Relaxed structures: AlGaN2

A uniaxial stress strained AlGaN2 along [11-20]. Positive strain is tensile. Indices refer to the conventional cell of the ordered crystal (P3m1). On the cubic axes of the simpler crystal in which Al and Ga aren't told apart, [11-20] is of the type <110>. The atoms and the rest of the lattice relaxed, so that the only stress is the imposed one.

AlGaN2 (P3m1), relaxed in HSE06 (VASP):
{"group": "P3m1", "cell": {"a": 3.131, "c": 15.345}, "sites": [["Al", "1a", 0, 0, 0.0036], ["Al", "1b", "1/3", "2/3", 0.1669], ["Al", "1c", "2/3", "1/3", 0.3299], ["Ga", "1a", 0, 0, 0.4964], ["Ga", "1b", "1/3", "2/3", 0.6665], ["Ga", "1c", "2/3", "1/3", 0.8368], ["N", "1a", 0, 0, 0.1268], ["N", "1a", 0, 0, 0.6231], ["N", "1b", "1/3", "2/3", 0.2901], ["N", "1b", "1/3", "2/3", 0.7932], ["N", "1c", "2/3", "1/3", 0.4524], ["N", "1c", "2/3", "1/3", 0.9643]]}

AlGaN2 (P3m1), relaxed in PBEsol (VASP):
{"group": "P3m1", "cell": {"a": 3.138, "c": 15.374}, "sites": [["Al", "1a", 0, 0, 0.0031], ["Al", "1b", "1/3", "2/3", 0.1668], ["Al", "1c", "2/3", "1/3", 0.3301], ["Ga", "1a", 0, 0, 0.4968], ["Ga", "1b", "1/3", "2/3", 0.6665], ["Ga", "1c", "2/3", "1/3", 0.8366], ["N", "1a", 0, 0, 0.1266], ["N", "1a", 0, 0, 0.6233], ["N", "1b", "1/3", "2/3", 0.2902], ["N", "1b", "1/3", "2/3", 0.793], ["N", "1c", "2/3", "1/3", 0.4529], ["N", "1c", "2/3", "1/3", 0.9639]]}

AlGaN2 (P3m1), -2.4% uniaxial strain along [11-20], relaxed in HSE06 (VASP):
{"group": "Cm", "cell": {"a": 5.47, "b": 3.058, "c": 15.394, "beta": 90.86}, "sites": [["Al", "2a", 0.0005, 0, 0.9962], ["Al", "2a", 0.1675, 0.5, 0.8329], ["Al", "2a", 0.3345, 0, 0.6699], ["Ga", "2a", 0.0017, 0, 0.5033], ["Ga", "2a", 0.1679, 0.5, 0.3332], ["Ga", "2a", 0.3341, 0, 0.1628], ["N", "2a", 0.1652, 0.5, 0.2071], ["N", "2a", 0.166, 0.5, 0.7102], ["N", "2a", 0.3319, 0, 0.0359], ["N", "2a", 0.3328, 0, 0.5479], ["N", "2a", 0.4989, 0.5, 0.3772], ["N", "2a", 0.499, 0.5, 0.8735]]}

AlGaN2 (P3m1), -2.4% uniaxial strain along [11-20], relaxed in PBEsol (VASP):
{"group": "Cm", "cell": {"a": 5.481, "b": 3.062, "c": 15.422, "beta": 90.89}, "sites": [["Al", "2a", 0.0004, 0, 0.9966], ["Al", "2a", 0.1675, 0.5, 0.833], ["Al", "2a", 0.3347, 0, 0.6697], ["Ga", "2a", 0.0018, 0, 0.5029], ["Ga", "2a", 0.168, 0.5, 0.3331], ["Ga", "2a", 0.3341, 0, 0.163], ["N", "2a", 0.1651, 0.5, 0.2072], ["N", "2a", 0.166, 0.5, 0.7101], ["N", "2a", 0.3317, 0, 0.0363], ["N", "2a", 0.3329, 0, 0.5475], ["N", "2a", 0.4989, 0.5, 0.377], ["N", "2a", 0.4989, 0.5, 0.8737]]}

AlGaN2 (P3m1), -2.4% uniaxial strain along [11-20], relaxed in r2SCAN (VASP):
{"group": "Cm", "cell": {"a": 5.479, "b": 3.062, "c": 15.426, "beta": 90.87}, "sites": [["Al", "2a", 0.0005, 0, 0.9961], ["Al", "2a", 0.1676, 0.5, 0.833], ["Al", "2a", 0.3345, 0, 0.6702], ["Ga", "2a", 0.0015, 0, 0.5034], ["Ga", "2a", 0.1683, 0.5, 0.3331], ["Ga", "2a", 0.3338, 0, 0.1624], ["N", "2a", 0.1649, 0.5, 0.2069], ["N", "2a", 0.1661, 0.5, 0.7104], ["N", "2a", 0.3318, 0, 0.0354], ["N", "2a", 0.3326, 0, 0.5484], ["N", "2a", 0.4991, 0.5, 0.8735], ["N", "2a", 0.4992, 0.5, 0.3773]]}

AlGaN2 (P3m1), -1.2% uniaxial strain along [11-20], relaxed in HSE06 (VASP):
{"group": "Cm", "cell": {"a": 5.447, "b": 3.096, "c": 15.37, "beta": 90.43}, "sites": [["Al", "2a", 0.0002, 0, 0.9963], ["Al", "2a", 0.1671, 0.5, 0.833], ["Al", "2a", 0.3339, 0, 0.67], ["Ga", "2a", 0.0008, 0, 0.5034], ["Ga", "2a", 0.1673, 0.5, 0.3334], ["Ga", "2a", 0.3337, 0, 0.163], ["N", "2a", 0.166, 0.5, 0.2069], ["N", "2a", 0.1664, 0.5, 0.7101], ["N", "2a", 0.3326, 0, 0.0358], ["N", "2a", 0.3331, 0, 0.5477], ["N", "2a", 0.4995, 0.5, 0.3771], ["N", "2a", 0.4995, 0.5, 0.8733]]}

AlGaN2 (P3m1), -1.2% uniaxial strain along [11-20], relaxed in PBEsol (VASP):
{"group": "Cm", "cell": {"a": 5.458, "b": 3.1, "c": 15.398, "beta": 90.45}, "sites": [["Al", "2a", 0.0002, 0, 0.9967], ["Al", "2a", 0.1671, 0.5, 0.8331], ["Al", "2a", 0.334, 0, 0.6698], ["Ga", "2a", 0.0009, 0, 0.503], ["Ga", "2a", 0.1673, 0.5, 0.3333], ["Ga", "2a", 0.3337, 0, 0.1632], ["N", "2a", 0.1659, 0.5, 0.2071], ["N", "2a", 0.1664, 0.5, 0.7099], ["N", "2a", 0.3325, 0, 0.0362], ["N", "2a", 0.3331, 0, 0.5473], ["N", "2a", 0.4995, 0.5, 0.8735], ["N", "2a", 0.4995, 0.5, 0.3769]]}

AlGaN2 (P3m1), -1.2% uniaxial strain along [11-20], relaxed in r2SCAN (VASP):
{"group": "Cm", "cell": {"a": 5.456, "b": 3.099, "c": 15.403, "beta": 90.44}, "sites": [["Al", "2a", 0.0002, 0, 0.9962], ["Al", "2a", 0.1671, 0.5, 0.8331], ["Al", "2a", 0.3339, 0, 0.6703], ["Ga", "2a", 0.0007, 0, 0.5035], ["Ga", "2a", 0.1678, 0.5, 0.3332], ["Ga", "2a", 0.3334, 0, 0.1626], ["N", "2a", 0.1657, 0.5, 0.2068], ["N", "2a", 0.1664, 0.5, 0.7103], ["N", "2a", 0.3325, 0, 0.0353], ["N", "2a", 0.3329, 0, 0.5482], ["N", "2a", 0.4995, 0.5, 0.8734], ["N", "2a", 0.4999, 0.5, 0.3771]]}

AlGaN2 (P3m1), +1.2% uniaxial strain along [11-20], relaxed in HSE06 (VASP):
{"group": "Cm", "cell": {"a": 5.399, "b": 3.171, "c": 15.322, "beta": 90.49}, "sites": [["Al", "2a", 0.0002, 0, 0.9966], ["Al", "2a", 0.1673, 0.5, 0.6701], ["Al", "2a", 0.3337, 0, 0.8332], ["Ga", "2a", 0.0009, 0, 0.5037], ["Ga", "2a", 0.1671, 0.5, 0.1634], ["Ga", "2a", 0.3339, 0, 0.3337], ["N", "2a", 0.1659, 0.5, 0.0357], ["N", "2a", 0.1665, 0.5, 0.5473], ["N", "2a", 0.3326, 0, 0.2067], ["N", "2a", 0.3331, 0, 0.7098], ["N", "2a", 0.4994, 0.5, 0.3768], ["N", "2a", 0.4995, 0.5, 0.8731]]}

AlGaN2 (P3m1), +2.4% uniaxial strain along [11-20], relaxed in HSE06 (VASP):
{"group": "Cm", "cell": {"a": 5.377, "b": 3.208, "c": 15.305, "beta": 90.96}, "sites": [["Al", "2a", 0.0004, 0, 0.9967], ["Al", "2a", 0.1679, 0.5, 0.6702], ["Al", "2a", 0.3342, 0, 0.8333], ["Ga", "2a", 0.0017, 0, 0.5038], ["Ga", "2a", 0.1673, 0.5, 0.1635], ["Ga", "2a", 0.3344, 0, 0.3339], ["N", "2a", 0.1651, 0.5, 0.0355], ["N", "2a", 0.1662, 0.5, 0.5472], ["N", "2a", 0.3319, 0, 0.2066], ["N", "2a", 0.3329, 0, 0.7097], ["N", "2a", 0.4989, 0.5, 0.3766], ["N", "2a", 0.4991, 0.5, 0.873]]}

AlGaN2 (P3m1), +2.4% uniaxial strain along [11-20], relaxed in PBEsol (VASP):
{"group": "Cm", "cell": {"a": 5.385, "b": 3.213, "c": 15.326, "beta": 90.97}, "sites": [["Al", "2a", 0.0004, 0, 0.9971], ["Al", "2a", 0.1681, 0.5, 0.6701], ["Al", "2a", 0.3343, 0, 0.8334], ["Ga", "2a", 0.0018, 0, 0.5034], ["Ga", "2a", 0.1672, 0.5, 0.1637], ["Ga", "2a", 0.3345, 0, 0.3338], ["N", "2a", 0.165, 0.5, 0.0359], ["N", "2a", 0.1663, 0.5, 0.5468], ["N", "2a", 0.3317, 0, 0.2067], ["N", "2a", 0.3329, 0, 0.7095], ["N", "2a", 0.4989, 0.5, 0.3764], ["N", "2a", 0.499, 0.5, 0.8732]]}

AlGaN2 (P3m1), +2.4% uniaxial strain along [11-20], relaxed in r2SCAN (VASP):
{"group": "Cm", "cell": {"a": 5.385, "b": 3.212, "c": 15.331, "beta": 90.95}, "sites": [["Al", "2a", 0.0003, 0, 0.9966], ["Al", "2a", 0.1678, 0.5, 0.6705], ["Al", "2a", 0.3341, 0, 0.8334], ["Ga", "2a", 0.0016, 0, 0.5039], ["Ga", "2a", 0.1671, 0.5, 0.1632], ["Ga", "2a", 0.335, 0, 0.3337], ["N", "2a", 0.1651, 0.5, 0.0351], ["N", "2a", 0.1662, 0.5, 0.5477], ["N", "2a", 0.3317, 0, 0.2065], ["N", "2a", 0.3328, 0, 0.7098], ["N", "2a", 0.4991, 0.5, 0.873], ["N", "2a", 0.4993, 0.5, 0.3767]]}

AlGaN2 (P3m1), +2.4% uniaxial strain along [11-20], other dimensions held, relaxed in HSE06 (VASP):
{"group": "Cm", "cell": {"a": 5.427, "b": 3.208, "c": 15.354, "beta": 90.0}, "sites": [["Al", "2a", 0.0001, 0, 0.0033], ["Al", "2a", 0.1679, 0.5, 0.3298], ["Al", "2a", 0.334, 0, 0.1667], ["Ga", "2a", 0.0019, 0, 0.4962], ["Ga", "2a", 0.1675, 0.5, 0.8365], ["Ga", "2a", 0.3347, 0, 0.6661], ["N", "2a", 0.1649, 0.5, 0.9645], ["N", "2a", 0.1663, 0.5, 0.4528], ["N", "2a", 0.3319, 0, 0.7934], ["N", "2a", 0.3328, 0, 0.2903], ["N", "2a", 0.4989, 0.5, 0.127], ["N", "2a", 0.4991, 0.5, 0.6234]]}

AlGaN2 (P3m1), +2.4% uniaxial strain along [11-20], other dimensions held, relaxed in PBEsol (VASP):
{"group": "Cm", "cell": {"a": 5.435, "b": 3.213, "c": 15.374, "beta": 90.0}, "sites": [["Al", "2a", 0.0001, 0, 0.0029], ["Al", "2a", 0.1681, 0.5, 0.33], ["Al", "2a", 0.3341, 0, 0.1666], ["Ga", "2a", 0.002, 0, 0.4966], ["Ga", "2a", 0.1675, 0.5, 0.8362], ["Ga", "2a", 0.3348, 0, 0.6662], ["N", "2a", 0.1647, 0.5, 0.9641], ["N", "2a", 0.1663, 0.5, 0.4533], ["N", "2a", 0.3318, 0, 0.7933], ["N", "2a", 0.3328, 0, 0.2905], ["N", "2a", 0.4988, 0.5, 0.1268], ["N", "2a", 0.499, 0.5, 0.6236]]}

AlGaN2 (P3m1), +2.4% uniaxial strain along [11-20], other dimensions held, relaxed in r2SCAN (VASP):
{"group": "Cm", "cell": {"a": 5.433, "b": 3.212, "c": 15.379, "beta": 90.0}, "sites": [["Al", "2a", 0.0001, 0, 0.0034], ["Al", "2a", 0.1679, 0.5, 0.3295], ["Al", "2a", 0.334, 0, 0.1666], ["Ga", "2a", 0.0017, 0, 0.4961], ["Ga", "2a", 0.1675, 0.5, 0.8368], ["Ga", "2a", 0.335, 0, 0.6662], ["N", "2a", 0.1649, 0.5, 0.9649], ["N", "2a", 0.1661, 0.5, 0.4524], ["N", "2a", 0.3318, 0, 0.7935], ["N", "2a", 0.3328, 0, 0.2902], ["N", "2a", 0.499, 0.5, 0.127], ["N", "2a", 0.4992, 0.5, 0.6233]]}
